Orthorhombic La6Ru6ZnCd2 from first principles

La6Ru6ZnCd2 was modelled from La2Ru2Zn (Immm) by replacing 66.7% of the Zn by Cd in an ordered pattern.

Method
The geometry is from r2SCAN (VASP, 450 eV cutoff) under symmetry constraints. Single-point runs followed with BEEF-vdW (VASP). Values from PBEsol (GPAW) and the machine-learned potential PET-OMat-S follow a separate relaxation.

Computing times, on virtual CPUs of a shared AMD EPYC server
Method | k-points | One run
r2SCAN (VASP) | 6×6×6 | not given
PBEsol (GPAW) | 6×6×6 | 91 min on 8 CPUs
BEEF-vdW (VASP) | 6×6×6 | not given
PET-OMat-S | n/a | under 1 s on 1 CPU
One run is the wall time to compute the 15-atom cell from scratch, at fixed geometry with those k-points, plus any analysis of its bands, orbitals and charges, which differs between methods.

BEEF-vdW is a GGA with nonlocal correlation for dispersion forces, fitted with surface chemistry in mind. The density of states is a broadened average over interpolated bands, and can be 20% or more from the value at the Fermi level itself.

Structure
The crystal is orthorhombic, Immm (No. 71), with a = 5.821 Å, b = 8.468 Å, c = 13.765 Å. Its sites are Zn 2c (0, 0, 1/2); Cd 4i (0, 0, 0.1681); Ru 8m (0.272, 0, 0.3407), 4e (0.282, 0, 0); La 8l (0, 0.286, 0.3355), 4g (0, 0.293, 0).

Properties
Method | Formation energy (eV/atom) | Volume per atom (Å³) | Density of states within 0.4 eV of E_F (states/eV per atom)
r2SCAN | −0.247 | 22.62 | 0.74
PBEsol | −0.167 | 21.73 | 0.82
PET-OMat-S | −0.192 | 23.06 | n/a
BEEF-vdW | n/a | n/a | 0.84

It has no band gap in r2SCAN, and the states at the Fermi level are mainly Ru d.

Stability
At 0 K, PET-OMat-S finds it unstable, with imaginary vibration at the zone centre (down to 58i cm⁻¹). Its r2SCAN energy of mixing from La2Ru2Zn and La2Ru2Cd in the Immm structure is +4 meV/atom.